Relaxed structures: GeGaBiSe

In GeGaBiSe, a fraction x of the Se atoms was replaced by S. Every composition used one cell of 16 atoms with 4 of these sites, and the atoms and the lattice relaxed.

GeGaBiSe (P3m1), relaxed in HSE06+D3 (VASP):
{"group": "P3m1", "cell": {"a": 4.039, "c": 8.137}, "sites": [["Bi", "1c", "2/3", "1/3", 0.4533], ["Ga", "1a", 0, 0, 0.9925], ["Ge", "1a", 0, 0, 0.2901], ["Se", "1b", "1/3", "2/3", 0.8676]]}

Ge4Ga4Bi4Se3S (P3m1), relaxed in rev-vdW-DF2 (VASP):
{"group": "P3m1", "cell": {"a": 8.197, "c": 7.687}, "sites": [["Bi", "1a", 0, 0, 0.4655], ["Bi", "3d", 0.0014, 0.5007, 0.4733], ["Ga", "1c", "2/3", "1/3", 0.9837], ["Ga", "3d", 0.1709, 0.3418, 0.9796], ["Ge", "1c", "2/3", "1/3", 0.3019], ["Ge", "3d", 0.1678, 0.3355, 0.2973], ["S", "1b", "1/3", "2/3", 0.8643], ["Se", "3d", 0.3348, 0.1674, 0.8495]]}

Ge4Ga4Bi4Se3S (P3m1), relaxed in r2SCAN+D3(BJ) (VASP):
{"group": "P3m1", "cell": {"a": 8.049, "c": 7.887}, "sites": [["Bi", "1a", 0, 0, 0.4564], ["Bi", "3d", 0.0016, 0.5008, 0.4633], ["Ga", "1c", "2/3", "1/3", 0.9901], ["Ga", "3d", 0.1704, 0.3408, 0.9857], ["Ge", "1c", "2/3", "1/3", 0.2958], ["Ge", "3d", 0.1677, 0.3353, 0.2909], ["S", "1b", "1/3", "2/3", 0.874], ["Se", "3d", 0.3346, 0.1673, 0.8594]]}

Ge2Ga2Bi2SeS (Pm), relaxed in HSE06+D3 (VASP):
{"group": "Pm", "cell": {"a": 6.927, "b": 3.999, "c": 8.101, "beta": 90.13}, "sites": [["Bi", "1a", 0.3322, 0, 0.5436], ["Bi", "1b", 0.8333, 0.5, 0.5487], ["Ga", "1a", 0.007, 0, 0.0115], ["Ga", "1b", 0.4931, 0.5, 0.0101], ["Ge", "1a", 0.0017, 0, 0.7129], ["Ge", "1b", 0.4981, 0.5, 0.711], ["S", "1b", 0.1683, 0.5, 0.1193], ["Se", "1a", 0.6663, 0, 0.1356]]}

Ge2Ga2Bi2SeS (Pm), relaxed in rev-vdW-DF2 (VASP):
{"group": "Pm", "cell": {"a": 7.056, "b": 4.079, "c": 7.666, "beta": 90.16}, "sites": [["Bi", "1a", 0.3313, 0, 0.5238], ["Bi", "1b", 0.834, 0.5, 0.5321], ["Ga", "1a", 0.0087, 0, 0.0234], ["Ga", "1b", 0.4917, 0.5, 0.0193], ["Ge", "1a", 0.0023, 0, 0.7049], ["Ge", "1b", 0.4973, 0.5, 0.7003], ["S", "1b", 0.1692, 0.5, 0.1373], ["Se", "1a", 0.6655, 0, 0.1518]]}

Ge2Ga2Bi2SeS (Pm), relaxed in r2SCAN+D3(BJ) (VASP):
{"group": "Pm", "cell": {"a": 6.932, "b": 4.006, "c": 7.864, "beta": 90.15}, "sites": [["Bi", "1a", 0.3317, 0, 0.5345], ["Bi", "1b", 0.8336, 0.5, 0.5411], ["Ga", "1a", 0.008, 0, 0.0161], ["Ga", "1b", 0.4926, 0.5, 0.0139], ["Ge", "1a", 0.0018, 0, 0.7103], ["Ge", "1b", 0.4975, 0.5, 0.7074], ["S", "1b", 0.1685, 0.5, 0.1273], ["Se", "1a", 0.6663, 0, 0.1421]]}

Ge4Ga4Bi4SeS3 (P3m1), relaxed in rev-vdW-DF2 (VASP):
{"group": "P3m1", "cell": {"a": 8.106, "c": 7.65}, "sites": [["Bi", "1a", 0, 0, 0.4792], ["Bi", "3d", 0.5005, 0.001, 0.4706], ["Ga", "1c", "2/3", "1/3", 0.9741], ["Ga", "3d", 0.1623, 0.3246, 0.9778], ["Ge", "1c", "2/3", "1/3", 0.2932], ["Ge", "3d", 0.1653, 0.3306, 0.2972], ["S", "3d", 0.3307, 0.1653, 0.8613], ["Se", "1b", "1/3", "2/3", 0.8473]]}

Ge4Ga4Bi4SeS3 (P3m1), relaxed in r2SCAN+D3(BJ) (VASP):
{"group": "P3m1", "cell": {"a": 7.965, "c": 7.84}, "sites": [["Bi", "1b", "1/3", "2/3", 0.4681], ["Bi", "3d", 0.3322, 0.1661, 0.4612], ["Ga", "1a", 0, 0, 0.9811], ["Ga", "3d", 0.0075, 0.5037, 0.9839], ["Ge", "1a", 0, 0, 0.2875], ["Ge", "3d", 0.0022, 0.5011, 0.291], ["S", "3d", 0.1675, 0.3349, 0.871], ["Se", "1c", "2/3", "1/3", 0.8562]]}

GeGaBiS (P3m1), relaxed in HSE06+D3 (VASP):
{"group": "P3m1", "cell": {"a": 3.962, "c": 8.046}, "sites": [["Bi", "1c", "2/3", "1/3", 0.5452], ["Ga", "1a", 0, 0, 0.0144], ["Ge", "1a", 0, 0, 0.7137], ["S", "1b", "1/3", "2/3", 0.1232]]}

GeGaBiS (P3m1), relaxed in rev-vdW-DF2 (VASP):
{"group": "P3m1", "cell": {"a": 4.028, "c": 7.635}, "sites": [["Bi", "1c", "2/3", "1/3", 0.4735], ["Ga", "1a", 0, 0, 0.9751], ["Ge", "1a", 0, 0, 0.295], ["S", "1b", "1/3", "2/3", 0.86]]}

GeGaBiS (P3m1), relaxed in r2SCAN+D3(BJ) (VASP):
{"group": "P3m1", "cell": {"a": 3.962, "c": 7.81}, "sites": [["Bi", "1c", "2/3", "1/3", 0.464], ["Ga", "1a", 0, 0, 0.9812], ["Ge", "1a", 0, 0, 0.2894], ["S", "1b", "1/3", "2/3", 0.869]]}
